Relaxed structures: HfTi3Si8

In HfTi3Si8, every Hf atom was replaced by V, Zr, Nb or Ta. Each began in the structure of HfTi3Si8, and the atoms and the lattice relaxed within its symmetry.

TaTi3Si8 (Pmm2), relaxed in PBEsol (VASP):
{"group": "Pmm2", "cell": {"a": 3.519, "b": 3.573, "c": 13.433}, "sites": [["Si", "1a", 0, 0, 0.2481], ["Si", "1a", 0, 0, 0.553], ["Si", "1b", 0, 0.5, 0.4322], ["Si", "1b", 0, 0.5, 0.7558], ["Si", "1c", 0.5, 0, 0.0612], ["Si", "1c", 0.5, 0, 0.7547], ["Si", "1d", 0.5, 0.5, 0.2492], ["Si", "1d", 0.5, 0.5, 0.9424], ["Ta", "1d", 0.5, 0.5, 0.6058], ["Ti", "1a", 0, 0, 0.8989], ["Ti", "1b", 0, 0.5, 0.1031], ["Ti", "1c", 0.5, 0, 0.3957]]}

VTi3Si8 (Pmm2), held on the lattice of HfTi3Si8, relaxed in PBEsol (VASP):
{"group": "Pmm2", "cell": {"a": 3.551, "b": 3.577, "c": 13.628}, "sites": [["Si", "1a", 0, 0, 0.252], ["Si", "1a", 0, 0, 0.5638], ["Si", "1b", 0, 0.5, 0.4446], ["Si", "1b", 0, 0.5, 0.7459], ["Si", "1c", 0.5, 0, 0.0576], ["Si", "1c", 0.5, 0, 0.7446], ["Si", "1d", 0.5, 0.5, 0.2519], ["Si", "1d", 0.5, 0.5, 0.9392], ["Ti", "1a", 0, 0, 0.8909], ["Ti", "1b", 0, 0.5, 0.104], ["Ti", "1c", 0.5, 0, 0.4002], ["V", "1d", 0.5, 0.5, 0.6053]]}
